Relaxed structures: Hf2C

Films of Hf2C were cut with (11-20) or (10-11) faces. Each has the bulk's composition, and bare surfaces. The in-plane lattice was held at the bulk's, and all atoms relaxed.

The (11-20) surface of Hf2C (R-3m), 8.2 Å film, relaxed in r2SCAN (VASP):
15
Lattice="5.5663 -0.0024 0 -1.9328 5.3458 0 0 0 19.5239" pbc="T T F"
Hf 0.717 1.367 6.505
Hf 2.916 3.977 6.505
C -0.966 2.673 6.575
C 0 0 8.092
Hf 3.713 1.372 8.136
Hf -0.08 3.972 8.136
Hf 0.823 1.295 9.762
C -0.966 2.673 9.762
Hf 2.811 4.048 9.762
C 0 0 11.432
Hf 3.713 1.372 11.387
Hf -0.08 3.972 11.387
C -0.966 2.673 12.949
Hf 0.717 1.367 13.019
Hf 2.916 3.977 13.019

The (11-20) surface of Hf2C (R-3m), 8.2 Å film, relaxed in PBEsol (GPAW):
15
Lattice="5.5389 0 0 -1.921 5.3132 0 0 0 19.5239" pbc="T T F"
Hf 0.742 1.35 6.536
Hf 2.876 3.964 6.536
C -0.961 2.657 6.571
C 0 0 8.108
Hf 3.688 1.364 8.129
Hf -0.07 3.95 8.129
Hf 0.827 1.292 9.762
C -0.961 2.657 9.762
Hf 2.791 4.021 9.762
C 0 0 11.415
Hf 3.688 1.364 11.395
Hf -0.07 3.95 11.395
Hf 0.742 1.35 12.988
C -0.961 2.657 12.953
Hf 2.876 3.964 12.988

The (10-11) surface of Hf2C (R-3m), 11.1 Å film, relaxed in r2SCAN (VASP):
12
Lattice="5.5663 -0.002 0 -0.9664 3.1364 0 0 0 22.7503" pbc="T T F"
Hf 0.707 0.218 6.631
C 4.477 1.379 7.088
Hf 2.737 2.561 7.911
Hf -0.129 1.677 9.22
C 3.619 2.832 9.986
Hf 2.805 0.864 10.699
Hf 4.466 3.093 12.051
C 3.651 1.125 12.765
Hf 1.833 2.282 13.53
Hf 4.533 1.397 14.839
C 2.793 2.578 15.662
Hf 1.963 0.605 16.119

The (10-11) surface of Hf2C (R-3m), 11.1 Å film, relaxed in PBEsol (GPAW):
12
Lattice="5.5389 0 0 -0.9605 3.1173 0 0 0 22.7503" pbc="T T F"
Hf 0.73 0.225 6.65
C 4.468 1.377 7.115
Hf 2.725 2.546 7.927
Hf -0.114 1.671 9.239
C 3.604 2.817 9.987
Hf 2.779 0.856 10.705
Hf 4.457 3.08 12.046
C 3.632 1.119 12.764
Hf 1.811 2.265 13.511
Hf 4.51 1.39 14.823
C 2.768 2.56 15.636
Hf 1.928 0.594 16.101
